Relaxed structures: Be2B

Films of Be2B were cut with (110), (111) or (311) faces. Each has the bulk's composition, and bare surfaces. The in-plane lattice was held at the bulk's, and all atoms relaxed.

The (110) surface of Be2B (Fm-3m), 9.7 Å film, relaxed in PBE (GPAW):
18
Lattice="3.2391 0 0 0 4.5808 0 0 0 21.0978" pbc="T T F"
B 1.62 2.29 6.6
Be 0 1.278 6.661
Be 0 3.303 6.661
B 0 0 8.097
Be 1.62 1.101 8.153
Be 1.62 3.48 8.153
B 1.62 2.29 9.744
Be 0 1.163 9.764
Be 0 3.418 9.764
Be 1.62 1.127 11.333
Be 1.62 3.454 11.333
B 0 0 11.354
Be 0 1.189 12.945
Be 0 3.391 12.945
B 1.62 2.29 13.001
Be 1.62 1.013 14.437
Be 1.62 3.568 14.437
B 0 0 14.498

The (311) surface of Be2B (Fm-3m), 11.0 Å film, relaxed in PBE (GPAW):
24
Lattice="3.2391 0 0 -1.6196 5.3714 0 0 0 23.3587" pbc="T T F"
Be 0 4.768 6.731
B 0 2.989 6.883
Be 0 1.158 7.364
Be 1.62 2.486 7.849
B 1.62 0.513 8.171
Be 0 3.941 8.693
Be 0 0.019 9.258
B 1.62 3.436 9.61
Be 1.62 1.467 9.926
Be 0 2.939 10.64
B 0 0.982 10.99
Be 1.62 4.414 11.363
Be 1.62 0.469 11.996
B 0 3.902 12.368
Be 0 1.944 12.718
Be 1.62 3.416 13.432
B 1.62 1.447 13.749
Be 0 4.864 14.101
Be 0 0.942 14.665
B 1.62 4.37 15.188
Be 1.62 2.397 15.51
Be 0 3.725 15.994
B 0 1.894 16.476
Be 0 0.115 16.627
